Relaxed structures from a DFT study of interstitial P in InN (P63mc)

They can include metastable forms and reference structures, such as a clean host or a free molecule. Learned potentials proposed many of the starting structures, and made any amorphous part.

A periodic cell (In36N36P, charge -1), relaxed in r2SCAN:
73
Lattice="10.6423 0 0 5.3212 9.2165 0 0 0 11.4437" pbc="T T T"
In 5.251 5.118 0.024
In 7.049 8.223 0.01
In 10.619 8.2 0.011
In 14.164 8.239 0.023
In 3.348 2.042 0.08
In 12.301 5.068 0.065
N 11.542 2.923 1.256
N 7.022 2.078 2.135
N 8.876 5.034 2.135
P 10.864 1.73 2.207
N 3.609 2.002 2.234
N 5.292 5.117 2.185
N 12.482 5.282 2.231
N 7.176 8.034 2.175
N 10.647 8.183 2.181
N 14.183 8.208 2.191
In 3.507 4.068 2.839
In 7.062 4.1 2.847
In 8.936 7.061 2.838
In 5.35 0.998 2.88
In 8.677 1.012 2.905
In 10.713 4.247 2.876
In 5.314 7.176 2.852
In 12.435 7.248 2.921
In 2.137 0.729 3.152
N 3.553 4.078 5.011
N 7.073 4.079 5.013
N 10.672 4.098 5.049
N 5.313 7.149 5.027
N 8.901 7.138 5.007
N 5.346 0.998 5.051
N 8.845 1.003 5.069
N 12.412 7.194 5.079
N 1.887 0.922 5.285
In 10.679 2.009 5.62
In 5.303 5.107 5.729
In 8.853 5.094 5.673
In 12.459 5.139 5.703
In 7.088 2.049 5.754
In 3.631 2.079 5.786
In 7.111 8.052 5.79
In 10.635 8.183 5.776
In 14.201 8.176 5.756
N 10.615 2.04 7.842
N 8.78 5.136 7.816
N 7.035 2.048 7.909
N 3.558 2.071 7.922
N 5.268 5.109 7.9
N 12.44 5.142 7.851
N 7.071 8.098 7.922
N 10.614 8.184 7.941
N 14.17 8.168 7.914
In 1.783 0.969 8.421
In 10.608 4.156 8.358
In 8.818 1.011 8.507
In 3.503 4.093 8.65
In 7.049 4.102 8.579
In 5.283 7.142 8.636
In 8.853 7.132 8.637
In 12.395 7.151 8.635
In 5.277 1.016 8.656
N 10.553 4.282 10.468
N 1.739 0.957 10.569
N 8.795 1.05 10.685
N 7.027 4.114 10.746
N 5.214 1.048 10.812
N 3.469 4.091 10.813
N 5.275 7.17 10.799
N 8.83 7.179 10.792
N 12.4 7.166 10.796
In 10.62 2.166 10.921
In 7.025 2.062 11.416
In 8.824 5.112 11.406

A periodic cell (In36N36P, charge +1), relaxed in r2SCAN:
73
Lattice="10.6423 0 0 5.3212 9.2165 0 0 0 11.4437" pbc="T T T"
In 3.54 2.036 0.022
In 7.047 2.033 0.004
In 12.372 5.035 0.025
In 5.295 5.112 0.001
In 7.06 8.197 0.028
In 10.641 8.17 0.003
P 11.715 2.405 1.622
N 10.082 2.378 1.742
N 3.759 2.012 2.198
N 7.099 2.053 2.163
N 5.294 5.13 2.166
N 12.409 5.122 2.225
N 8.784 5.188 2.157
N 7.117 8.147 2.195
N 10.676 8.162 2.172
N 14.225 8.209 2.162
In 7.052 4.093 2.842
In 5.434 0.97 2.902
In 8.823 1.018 2.857
In 3.57 4.055 2.873
In 5.333 7.156 2.878
In 8.894 7.183 2.876
In 12.458 7.185 2.866
In 10.522 4.357 2.974
In 2.13 0.822 3.117
N 8.911 1.017 5.02
N 3.561 4.064 5.037
N 7.086 4.087 5.007
N 5.342 7.146 5.041
N 8.891 7.165 5.041
N 12.432 7.163 5.026
N 5.355 0.987 5.065
N 10.632 4.088 5.08
N 1.839 0.974 5.204
In 7.114 2.051 5.702
In 5.321 5.102 5.736
In 8.821 5.128 5.729
In 12.456 5.121 5.704
In 14.21 8.165 5.707
In 10.673 2.027 5.753
In 3.625 2.05 5.794
In 7.109 8.117 5.798
In 10.667 8.166 5.765
N 3.547 2.034 7.941
N 7.048 2.046 7.856
N 5.303 5.099 7.901
N 8.803 5.138 7.869
N 12.435 5.108 7.855
N 14.176 8.128 7.864
N 7.078 8.16 7.944
N 10.637 8.155 7.926
N 10.608 2.038 7.963
In 10.616 4.176 8.448
In 8.77 0.95 8.463
In 1.783 0.993 8.558
In 5.314 0.991 8.599
In 3.535 4.083 8.61
In 7.07 4.074 8.592
In 5.303 7.138 8.606
In 12.409 7.127 8.613
In 8.855 7.156 8.632
N 8.722 0.937 10.627
N 10.574 4.21 10.593
N 1.694 1.023 10.778
N 5.286 0.996 10.754
N 3.531 4.078 10.768
N 7.07 4.077 10.758
N 12.402 7.106 10.782
N 5.306 7.158 10.769
N 8.837 7.186 10.788
In 10.426 2.119 10.856
In 8.828 5.128 11.434
In 14.166 8.158 11.434

A periodic cell (In36N36P, charge +1, atomic moments summing to 1.2 μB), relaxed in r2SCAN:
73
Lattice="10.6423 0 0 5.3212 9.2165 0 0 0 11.4437" pbc="T T T"
In 5.311 5.151 0.006
In 14.195 8.265 0.021
N 11.21 2.578 1.676
P 10.531 1.144 1.937
N 8.868 5.062 2.144
N 3.585 2.05 2.168
N 7.021 2.064 2.162
N 5.317 5.123 2.17
N 12.454 5.166 2.156
N 7.174 8.077 2.168
N 14.12 8.115 2.203
N 10.637 8.181 2.168
In 3.545 4.101 2.849
In 5.296 1.005 2.857
In 7.071 4.102 2.863
In 10.682 4.248 2.884
In 8.919 7.086 2.858
In 12.376 7.135 2.885
In 5.315 7.169 2.858
In 2.104 0.828 3.03
In 8.418 0.824 3.125
N 5.317 1.016 5.024
N 3.552 4.102 5.014
N 7.077 4.102 5.026
N 10.641 4.074 5.022
N 5.316 7.172 5.022
N 8.886 7.158 5.021
N 12.399 7.171 5.048
N 1.808 1.004 5.119
N 8.8 1.006 5.191
In 10.638 2.028 5.715
In 3.585 2.084 5.749
In 5.312 5.135 5.732
In 8.849 5.115 5.705
In 12.433 5.122 5.712
In 7.099 8.133 5.739
In 7.021 2.095 5.795
In 14.187 8.129 5.778
In 10.637 8.197 5.752
N 3.569 2.076 7.89
N 7.048 2.077 7.929
N 10.64 2.065 7.908
N 5.304 5.139 7.9
N 8.823 5.143 7.854
N 12.437 5.152 7.86
N 7.083 8.161 7.882
N 10.631 8.206 7.912
N 14.186 8.178 7.917
In 1.817 0.997 8.476
In 8.821 1.02 8.503
In 10.632 4.181 8.453
In 5.301 1.028 8.631
In 3.536 4.112 8.598
In 7.072 4.122 8.601
In 5.312 7.175 8.625
In 8.861 7.173 8.592
In 12.404 7.181 8.605
N 1.826 1.019 10.632
N 10.642 4.254 10.602
N 8.855 1.073 10.669
N 5.318 1.05 10.788
N 3.539 4.118 10.765
N 7.086 4.126 10.765
N 5.314 7.206 10.79
N 8.866 7.197 10.752
N 12.434 7.218 10.763
In 10.693 2.169 10.916
In 3.522 2.07 11.439
In 7.104 2.075 11.429
In 8.864 5.149 11.416
In 12.419 5.165 11.435
In 7.097 8.232 11.437
In 10.645 8.21 11.439

A periodic cell (In36N36P, charge +3), relaxed in r2SCAN:
73
Lattice="10.6423 0 0 5.3212 9.2165 0 0 0 11.4437" pbc="T T T"
In 3.534 2.038 0.134
In 14.263 8.232 0.052
P 0.691 0.399 1.278
N 7.184 2.062 2.141
N 12.424 5.077 2.141
N 5.382 5.183 2.141
N 10.613 8.213 2.142
N 8.898 5.134 2.153
N 14.107 8.141 2.227
N 10.892 1.732 2.265
N 3.657 2.107 2.292
N 6.947 8.561 2.257
In 5.426 1.028 2.85
In 10.684 4.028 2.771
In 7.111 4.102 2.832
In 12.333 7.115 2.843
In 8.833 7.234 2.768
In 8.86 0.969 2.893
In 3.607 4.179 2.851
In 5.271 7.183 2.892
In 2.108 1.21 3.413
N 5.351 1.018 5.006
N 3.559 4.123 5.008
N 7.094 4.093 4.983
N 10.66 4.051 4.958
N 12.371 7.141 4.995
N 8.837 7.206 4.953
N 8.873 1.022 5.051
N 5.322 7.169 5.051
N 1.815 1.047 5.529
In 8.876 5.125 5.576
In 14.138 8.161 5.643
In 7.097 2.067 5.7
In 5.34 5.109 5.7
In 12.427 5.117 5.685
In 10.643 8.202 5.684
In 10.542 2.098 5.802
In 3.751 2.165 5.813
In 7.088 8.079 5.801
N 8.848 5.107 7.749
N 14.151 8.166 7.784
N 7.041 2.064 7.852
N 5.312 5.057 7.851
N 12.457 5.129 7.852
N 10.67 8.219 7.852
In 1.812 1.042 8.036
N 3.607 2.082 7.955
N 10.596 2.068 8.115
N 7.089 8.137 8.11
In 8.725 0.942 8.477
In 7.103 4.097 8.547
In 10.645 4.236 8.479
In 5.181 7.078 8.476
In 8.991 7.098 8.483
In 5.331 1.015 8.641
In 3.545 4.106 8.641
In 12.42 7.169 8.578
N 8.768 0.997 10.635
N 5.248 7.088 10.633
In 10.537 2.121 10.696
N 7.11 4.102 10.717
N 10.658 4.198 10.665
N 8.963 7.13 10.668
N 12.473 7.2 10.748
In 7.103 8.059 10.706
N 5.272 1.038 10.8
N 3.536 4.043 10.8
N 1.622 0.937 11.377
In 7.08 2.062 11.42
In 5.328 5.095 11.42
In 8.863 5.115 11.429
In 12.445 5.155 11.428
In 10.687 8.199 11.429

A periodic cell (In36N36P, charge +5), relaxed in r2SCAN:
73
Lattice="10.6423 0 0 5.3212 9.2165 0 0 0 11.4437" pbc="T T T"
In 5.319 5.137 0.004
In 10.696 8.167 0.002
In 8.865 3.038 1.007
N 10.734 2.012 1.635
N 8.91 4.99 2.039
N 3.585 2.033 2.128
N 7.196 2.061 2.053
N 12.5 5.117 2.109
N 14.23 8.116 2.108
N 7.126 8.153 2.123
N 5.345 5.106 2.157
N 10.68 8.159 2.152
In 1.83 0.981 2.793
In 8.826 0.808 2.936
In 5.321 0.984 2.856
In 3.586 4.077 2.876
In 10.814 4.186 2.905
In 5.352 7.14 2.879
In 12.457 7.135 2.858
In 8.898 7.163 2.855
In 7.003 4.138 3.026
N 1.787 1.018 4.931
N 5.375 1.029 5.001
N 8.897 1.003 5.023
N 3.58 4.092 5.026
N 10.678 4.08 5.001
N 8.896 7.123 4.999
N 12.474 7.142 5.013
N 5.345 7.153 5.029
N 7.136 4.077 5.127
In 10.692 8.167 5.646
In 3.564 2.042 5.668
In 10.68 2.03 5.669
In 7.118 8.186 5.669
In 7.133 2.016 5.78
In 5.33 5.122 5.76
In 8.926 5.106 5.768
In 12.461 5.111 5.753
In 14.226 8.161 5.768
N 3.533 2.035 7.848
N 10.658 2.03 7.808
N 7.101 8.203 7.848
N 10.688 8.159 7.805
N 5.354 5.099 7.919
N 12.42 5.09 7.929
N 14.214 8.202 7.943
N 7.131 2.003 7.993
N 8.93 5.101 7.974
In 5.285 0.969 8.443
In 8.896 7.211 8.444
In 1.763 1.025 8.475
In 7.127 4.082 8.534
In 8.955 1.03 8.596
In 10.687 4.009 8.584
In 3.573 4.075 8.551
In 5.351 7.153 8.551
In 12.434 7.154 8.56
N 5.111 0.925 10.632
N 8.859 7.383 10.632
N 3.596 4.082 10.72
N 5.359 7.151 10.72
N 12.453 7.154 10.742
N 1.539 1.165 10.79
N 10.75 3.585 10.849
N 7.189 4.059 10.799
N 9.364 1.216 10.869
P 10.842 1.949 11.327
In 6.687 2.035 11.251
In 8.744 5.46 11.272
In 3.449 2.088 11.434
In 12.466 5.069 11.414
In 14.262 8.197 11.413
In 7.028 8.253 11.429

A periodic cell (In36N36P, atomic moments summing to 0.6 μB), relaxed in r2SCAN:
73
Lattice="10.6423 0 0 5.3212 9.2165 0 0 0 11.4437" pbc="T T T"
In 5.26 5.118 0.013
In 12.324 5.086 0.04
In 7.063 8.209 0.002
In 10.627 8.2 0
In 14.168 8.229 0.011
In 3.397 2.045 0.065
N 11.483 2.92 1.315
N 7.009 2.071 2.138
N 8.862 5.049 2.133
P 10.816 1.74 2.24
N 3.603 1.998 2.223
N 5.294 5.108 2.175
N 12.489 5.259 2.214
N 7.174 8.024 2.166
N 10.651 8.175 2.174
N 14.195 8.205 2.185
In 3.52 4.062 2.848
In 7.06 4.098 2.849
In 8.931 7.07 2.845
In 5.337 0.991 2.879
In 8.618 0.978 2.942
In 10.695 4.315 2.894
In 5.321 7.159 2.856
In 12.442 7.234 2.9
In 2.144 0.713 3.12
N 5.34 0.999 5.047
N 3.554 4.075 5.018
N 7.074 4.08 5.014
N 10.662 4.093 5.044
N 8.895 7.142 5.014
N 5.32 7.152 5.028
N 8.845 1.004 5.089
N 12.417 7.185 5.059
N 1.87 0.939 5.236
In 10.674 2.012 5.666
In 5.305 5.109 5.728
In 8.845 5.1 5.686
In 12.457 5.134 5.704
In 3.617 2.069 5.784
In 7.077 2.053 5.756
In 7.109 8.079 5.788
In 10.641 8.182 5.764
In 14.2 8.166 5.752
N 8.788 5.133 7.826
N 12.433 5.138 7.849
N 10.619 2.039 7.869
N 3.552 2.062 7.922
N 7.04 2.05 7.907
N 5.275 5.11 7.9
N 7.071 8.12 7.922
N 10.618 8.185 7.926
N 14.171 8.166 7.906
In 10.61 4.158 8.384
In 1.786 0.977 8.474
In 8.812 1.005 8.509
In 5.283 1.014 8.644
In 3.507 4.091 8.633
In 7.053 4.1 8.582
In 5.287 7.145 8.626
In 8.856 7.142 8.616
In 12.394 7.154 8.619
N 10.566 4.267 10.493
N 1.738 0.98 10.625
N 8.803 1.046 10.688
N 7.04 4.112 10.749
N 5.241 1.042 10.798
N 3.479 4.09 10.797
N 5.284 7.171 10.788
N 8.841 7.183 10.77
N 12.405 7.173 10.779
In 10.604 2.165 10.931
In 7.033 2.062 11.417
In 8.831 5.122 11.4

A periodic cell (In36N36P, charge +4, atomic moments summing to 0.7 μB), relaxed in r2SCAN:
73
Lattice="10.6423 0 0 5.3212 9.2165 0 0 0 11.4437" pbc="T T T"
In 5.322 5.133 0.004
In 10.689 8.168 0.002
In 8.861 3.044 0.974
N 10.736 2.008 1.629
N 8.912 4.989 2.039
N 3.587 2.034 2.131
N 7.2 2.062 2.058
N 12.499 5.117 2.113
N 14.23 8.12 2.112
N 7.125 8.153 2.127
N 5.349 5.104 2.158
N 10.679 8.162 2.154
In 1.829 0.982 2.793
In 8.841 0.821 2.927
In 5.328 0.987 2.859
In 3.588 4.078 2.876
In 10.807 4.179 2.899
In 5.352 7.137 2.879
In 12.456 7.137 2.857
In 8.899 7.157 2.854
In 7.014 4.135 3.023
N 1.786 1.017 4.931
N 5.373 1.028 5.006
N 8.9 1.001 5.019
N 3.579 4.091 5.027
N 10.679 4.077 4.999
N 8.895 7.122 5.001
N 12.473 7.14 5.013
N 5.344 7.151 5.031
N 7.135 4.075 5.129
In 10.692 8.165 5.645
In 3.563 2.041 5.668
In 10.68 2.029 5.671
In 7.116 8.186 5.668
In 7.136 2.014 5.777
In 5.332 5.119 5.762
In 8.927 5.103 5.767
In 12.46 5.109 5.751
In 14.225 8.162 5.766
N 3.533 2.038 7.847
N 10.659 2.033 7.811
N 7.098 8.205 7.848
N 10.688 8.161 7.803
N 5.355 5.099 7.921
N 12.42 5.092 7.928
N 14.213 8.205 7.942
N 7.133 2.004 7.986
N 8.93 5.102 7.973
In 5.287 0.971 8.442
In 8.895 7.213 8.443
In 1.764 1.026 8.48
In 7.128 4.08 8.542
In 8.955 1.031 8.602
In 10.686 4.013 8.593
In 3.572 4.078 8.554
In 5.348 7.153 8.554
In 12.433 7.155 8.562
N 5.094 0.924 10.625
N 8.849 7.402 10.624
N 3.59 4.085 10.723
N 5.353 7.152 10.723
N 12.447 7.156 10.743
N 1.546 1.161 10.791
N 10.763 3.571 10.847
N 7.189 4.054 10.8
N 9.378 1.212 10.865
P 10.851 1.942 11.325
In 6.677 2.017 11.264
In 8.744 5.476 11.268
In 3.448 2.091 11.437
In 12.458 5.069 11.416
In 14.258 8.201 11.415
In 7.024 8.252 11.433

A periodic cell (In36N36P, charge +5), relaxed in r2SCAN:
73
Lattice="10.6423 0 0 5.3212 9.2165 0 0 0 11.4437" pbc="T T T"
In 3.498 2.056 0.004
In 7.075 2.062 0.026
In 5.309 5.136 0.001
In 14.222 8.241 0.016
In 10.632 2.07 0.055
In 7.163 8.125 0.122
In 10.154 5.828 1.037
N 12.156 5.178 2.078
N 10.628 2.021 2.228
N 3.477 2.058 2.157
N 7.045 2.074 2.2
N 5.258 5.127 2.162
N 14.155 8.179 2.184
N 10.219 7.897 2.348
N 7.412 7.979 2.419
N 8.803 5.558 2.648
In 3.462 4.108 2.822
In 1.787 0.993 2.93
In 8.824 1.011 2.889
In 5.221 1.054 2.878
In 7.019 4.152 2.922
In 5.299 7.146 2.904
In 12.407 7.174 2.961
P 8.771 7.201 3.076
In 10.694 3.93 3.186
N 8.806 7.261 4.76
N 8.85 1.037 5.037
N 5.254 1.052 5.005
N 3.455 4.13 4.974
N 5.278 7.223 5.031
N 1.728 1.06 5.061
N 7.041 4.133 5.09
N 12.382 7.207 5.078
N 10.604 4.118 5.273
In 7.064 2.029 5.654
In 3.491 2.093 5.726
In 5.219 5.176 5.655
In 8.795 5.171 5.72
In 7.019 8.249 5.718
In 10.62 8.252 5.689
In 10.594 2.001 5.823
In 12.421 5.184 5.802
In 14.167 8.236 5.783
N 7.064 1.964 7.809
N 5.203 5.194 7.806
N 3.495 2.051 7.895
N 7.075 8.199 7.88
N 10.62 8.208 7.853
N 10.626 2.024 7.985
N 8.793 5.125 8.03
N 12.418 5.178 7.964
N 14.185 8.218 7.952
In 6.849 3.993 8.291
In 5.278 1.049 8.537
In 10.704 4.074 8.451
In 8.858 7.281 8.528
In 1.755 1.005 8.649
In 8.824 1.043 8.633
In 3.536 4.089 8.553
In 5.309 7.185 8.617
In 12.402 7.233 8.591
In 8.608 4.95 10.383
N 6.846 3.968 10.53
N 5.283 1.099 10.736
N 3.592 4.06 10.719
N 1.751 0.959 10.848
N 8.856 1.076 10.801
N 8.944 7.064 10.831
N 5.37 7.189 10.817
N 12.386 7.227 10.814
N 10.586 4.205 10.851
In 12.584 5.136 11.277
In 10.649 8.365 11.347

A periodic cell (In36N36P, charge +4, atomic moments summing to 0.6 μB), relaxed in r2SCAN:
73
Lattice="10.6423 0 0 5.3212 9.2165 0 0 0 11.4437" pbc="T T T"
In 14.21 8.201 0.013
In 3.552 2.051 0.126
P 0.814 0.47 1.331
N 7.175 2.061 2.138
N 8.885 5.125 2.146
N 12.428 5.085 2.137
N 5.377 5.177 2.139
N 10.621 8.213 2.136
N 10.899 1.735 2.249
N 14.149 8.165 2.188
N 6.951 8.567 2.243
N 3.634 2.095 2.282
In 5.421 1.028 2.849
In 7.102 4.096 2.84
In 10.679 4.074 2.784
In 12.361 7.133 2.827
In 8.873 7.204 2.78
In 8.845 0.975 2.898
In 3.604 4.176 2.851
In 5.269 7.167 2.898
In 2.135 1.224 3.473
N 5.342 1.023 5.001
N 8.874 1.027 5.047
N 10.66 4.05 4.958
N 3.559 4.116 5.004
N 7.089 4.091 4.988
N 12.385 7.15 4.976
N 5.326 7.169 5.048
N 8.836 7.206 4.953
N 1.812 1.044 5.548
In 8.868 5.12 5.58
In 14.146 8.167 5.648
In 7.093 2.065 5.703
In 5.337 5.108 5.705
In 12.431 5.123 5.674
In 10.65 8.204 5.671
In 10.534 2.102 5.818
In 3.762 2.172 5.841
In 7.087 8.069 5.819
N 8.845 5.104 7.747
N 12.453 5.129 7.838
N 10.669 8.217 7.835
N 14.151 8.166 7.789
N 7.038 2.06 7.857
N 5.306 5.061 7.859
In 1.804 1.037 8.046
N 3.599 2.077 7.975
N 10.592 2.066 8.131
N 7.088 8.133 8.129
In 8.719 0.938 8.484
In 7.099 4.095 8.543
In 10.645 4.242 8.472
In 5.175 7.079 8.486
In 9 7.094 8.473
In 5.328 1.007 8.636
In 3.537 4.109 8.637
In 12.412 7.165 8.561
N 8.78 0.984 10.657
In 10.52 2.139 10.676
N 7.103 4.097 10.713
N 10.653 4.204 10.66
N 5.246 7.107 10.659
N 8.968 7.12 10.661
N 12.446 7.184 10.73
In 7.115 8.036 10.686
N 5.268 1.031 10.796
N 3.53 4.045 10.797
N 1.592 0.918 11.371
In 7.077 2.059 11.419
In 5.325 5.095 11.42
In 8.854 5.108 11.423
In 12.436 5.148 11.423
In 10.677 8.194 11.423

A periodic cell (In70N70P, charge +3), relaxed in r2SCAN:
141
Lattice="10.6423 6.1444 -5.7219 3.5474 12.2887 5.7219 12.4161 -3.0722 5.7219" pbc="T T T"
P 11.269 6.508 -4.535
N 12.225 5.429 -3.619
N 10.819 7.871 -3.614
N 8.78 5.066 -3.533
In 7.028 4.055 -2.855
In 10.555 4.081 -2.843
In 8.814 7.097 -2.842
In 12.73 7.345 -2.47
N 14.142 4.135 -0.754
N 10.656 10.177 -0.754
N 7.071 4.078 -0.689
N 10.632 4.11 -0.701
N 17.685 4.089 -0.701
N 8.878 7.148 -0.701
N 12.389 13.265 -0.701
N 15.975 7.176 -0.649
N 14.206 10.24 -0.649
N 12.461 7.19 -0.431
N 1.606 0.926 -0.137
In 14.201 2.078 -0.051
In 8.901 11.255 -0.051
In 7.071 2.042 -0.003
In 10.602 2.058 -0.026
In 5.306 5.097 -0.003
In 8.837 5.1 0.004
In 15.932 5.124 0.003
In 19.439 5.125 -0.018
In 7.085 8.148 -0.027
In 17.753 8.203 0.034
In 12.406 11.232 0.003
In 15.984 11.267 0.036
In 14.162 14.266 -0.017
In 3.544 2.042 0.094
In 12.389 5.084 0.062
In 10.602 8.184 0.061
In 14.281 8.242 0.154
N 10.607 2.076 2.137
N 14.216 2.079 2.117
N 7.104 8.144 2.137
N 8.91 11.268 2.118
N 5.288 -0.986 2.159
N 17.704 2.029 2.152
N 3.665 2.112 2.241
N 7.124 2.061 2.16
N 1.793 5.067 2.159
N 5.349 5.134 2.161
N 8.867 5.117 2.166
N 12.411 5.102 2.207
N 15.965 5.123 2.168
N 19.526 5.103 2.154
N 21.317 8.125 2.163
N 10.627 8.193 2.206
N 17.757 8.196 2.209
N 12.423 11.261 2.169
N 15.979 11.277 2.21
N 19.497 11.254 2.202
N 10.615 14.314 2.153
N 14.187 14.355 2.154
N 17.699 14.395 2.164
N 14.22 8.207 2.287
In 12.414 1.146 2.749
In 17.731 4.072 2.835
In 23.098 7.125 2.815
In 7.2 10.175 2.75
In 21.289 10.216 2.843
In 12.396 13.315 2.836
In 19.495 13.324 2.843
In 17.722 16.437 2.815
In 5.411 1.039 2.911
In 8.871 1.024 2.858
In 15.945 1.025 2.857
In 7.103 4.098 2.872
In 10.622 4.106 2.882
In 14.199 4.107 2.872
In 3.608 4.16 2.912
In 8.87 7.143 2.881
In 19.519 7.143 2.87
In 5.326 7.165 2.859
In 12.413 7.164 2.855
In 15.997 7.152 2.9
In 10.658 10.239 2.87
In 17.733 10.235 2.921
In 14.195 10.273 2.901
In 8.864 13.293 2.857
In 15.949 13.329 2.871
N 10.51 -2.06 4.912
N 12.412 1.148 4.945
N 3.477 10.125 4.916
N 7.203 10.17 4.945
N 8.863 1.024 5.028
N 15.938 0.968 5.028
N 7.092 4.09 5.041
N 10.63 4.105 5.048
N 14.182 4.082 5.029
N 17.735 4.06 4.999
N 8.875 7.146 5.047
N 19.525 7.142 5.046
N 5.323 7.156 5.029
N 12.401 7.154 5.016
N 10.631 10.233 5.029
N 21.294 10.23 5.009
N 8.813 13.313 5.029
N 12.388 13.323 5.001
N 15.952 13.333 5.048
N 19.51 13.32 5.01
N 23.089 13.327 5.032
N 15.975 7.142 5.07
N 17.724 10.229 5.136
N 14.178 10.256 5.072
In 12.219 -0.887 5.188
In 5.345 11.017 5.207
In 10.606 2.075 5.718
In 14.214 2.052 5.721
In 8.858 5.11 5.748
In 12.414 5.118 5.715
In 15.967 5.075 5.697
In 7.105 8.141 5.718
In 17.749 8.142 5.723
In 10.644 8.186 5.714
In 14.171 8.177 5.662
In 8.888 11.279 5.72
In 12.382 11.284 5.696
In 15.93 11.296 5.725
In 19.546 11.281 5.679
In 23.061 11.273 5.706
In 21.296 14.33 5.706
In 24.883 14.362 5.736
N 14.142 8.159 7.824
N 15.948 5.041 7.856
N 12.41 5.1 7.885
N 10.625 8.191 7.885
N 12.343 11.285 7.856
N 19.509 11.261 7.888
N 17.734 8.129 7.99
N 15.91 11.29 7.995
In 17.72 10.226 8.242
In 15.861 7.081 8.47
In 14.064 10.187 8.466
In 14.163 4.059 8.575
In 12.383 7.146 8.585
In 10.601 10.231 8.575

A periodic cell (In70N70P, charge +5), relaxed in r2SCAN:
141
Lattice="10.6423 6.1444 -5.7219 3.5474 12.2887 5.7219 12.4161 -3.0722 5.7219" pbc="T T T"
N 10.681 8.238 -3.554
N 12.474 5.131 -3.544
N 8.813 5.077 -3.389
In 6.834 3.943 -3.145
In 10.744 4.044 -3.002
In 8.882 7.267 -3.01
In 12.45 7.193 -2.903
In 8.613 4.946 -1.094
N 6.842 3.949 -0.913
N 14.322 4.028 -0.776
N 1.775 1.022 -0.708
N 17.758 4.102 -0.743
N 8.969 7.065 -0.674
N 12.39 7.175 -0.676
N 15.959 7.183 -0.706
N 14.191 10.237 -0.718
N 10.642 10.355 -0.725
N 12.445 13.311 -0.716
N 10.617 4.206 -0.63
N 14.186 16.387 -0.63
In 12.652 5.085 -0.192
In 10.672 8.372 -0.207
In 7.063 1.997 -0.026
In 14.183 2.002 -0.017
In 3.546 2.052 -0.033
In 10.623 2.065 0.002
In 5.247 5.104 -0.036
In 16.034 5.14 -0.02
In 19.5 5.126 -0.024
In 14.206 8.211 -0.001
In 17.735 8.206 0.005
In 15.962 11.245 0.004
In 8.819 11.295 -0.026
In 12.46 11.295 0
In 14.199 14.319 -0.014
In 7.184 8.095 0.078
In 10.216 5.852 0.97
N 12.211 5.18 2.03
N 5.369 -0.983 2.135
N 3.567 2.06 2.145
N 7.129 2.127 2.137
N 14.115 2.075 2.146
N 17.606 2.092 2.093
N 1.799 5.148 2.131
N 5.339 5.117 2.121
N 8.859 11.211 2.135
N 19.49 11.287 2.091
N 10.613 14.206 2.062
N 17.745 14.31 2.103
N 10.605 2.064 2.169
N 15.934 5.134 2.153
N 19.478 5.122 2.162
N 14.11 8.176 2.165
N 17.715 8.184 2.176
N 21.24 8.176 2.211
N 12.377 11.187 2.162
N 15.949 11.24 2.164
N 14.183 14.29 2.17
N 10.251 7.883 2.304
N 7.462 7.968 2.378
N 8.861 5.563 2.571
In 15.88 1.017 2.837
In 5.348 1.063 2.843
In 3.554 4.102 2.833
In 14.18 4.105 2.827
In 7.099 4.156 2.849
In 23.076 7.246 2.802
In 21.26 10.254 2.806
In 8.83 13.263 2.838
In 12.39 13.269 2.842
In 19.503 13.299 2.849
In 17.827 16.359 2.767
In 8.838 1.011 2.856
In 12.39 0.988 2.852
In 17.717 4.099 2.874
In 5.37 7.115 2.876
In 12.402 7.166 2.943
In 15.931 7.181 2.866
In 19.468 7.153 2.908
In 7.138 10.196 2.88
In 10.592 10.206 2.853
In 14.182 10.227 2.874
In 17.737 10.236 2.852
In 15.977 13.281 2.85
P 8.819 7.195 3.021
In 10.751 3.938 3.111
N 8.855 7.246 4.696
N 8.846 1.028 5.019
N 12.38 1.041 5.022
N 15.904 1.023 4.997
N 7.1 4.108 5.003
N 14.189 4.129 4.989
N 5.329 7.146 5.02
N 15.953 7.165 5.029
N 7.1 10.231 5.029
N 10.65 10.229 4.997
N 14.19 10.229 5.031
N 17.734 10.209 5.024
N 21.243 10.233 4.97
N 8.845 13.284 4.998
N 12.415 13.329 5.009
N 15.932 13.326 5.021
N 19.485 13.286 4.997
N 10.649 -2.059 5.083
N 17.802 4.093 5.064
N 19.519 7.061 5.098
N 12.412 7.165 5.063
N 23.035 13.308 5.074
N 10.665 4.096 5.181
In 23.044 11.206 5.617
In 21.225 14.359 5.65
In 12.44 -1.009 5.688
In 14.16 2.068 5.686
In 8.846 5.146 5.659
In 15.994 5.127 5.713
In 7.067 8.198 5.675
In 10.652 8.21 5.699
In 17.736 8.158 5.729
In 5.34 11.282 5.697
In 8.877 11.262 5.701
In 12.432 11.267 5.705
In 15.962 11.254 5.713
In 19.495 11.252 5.708
In 24.812 14.324 5.729
In 10.603 1.995 5.784
In 12.464 5.138 5.803
In 14.207 8.201 5.757
N 12.446 5.121 7.947
N 16.061 5.12 7.888
N 17.776 8.117 7.907
N 10.624 8.177 7.851
N 14.198 8.179 7.926
N 15.965 11.239 7.89
N 12.437 11.266 7.874
N 19.498 11.256 7.875
In 10.662 10.242 8.538
In 14.253 4.106 8.569
In 12.411 7.178 8.602
In 15.972 7.159 8.617
In 14.192 10.23 8.605
In 17.743 10.202 8.563
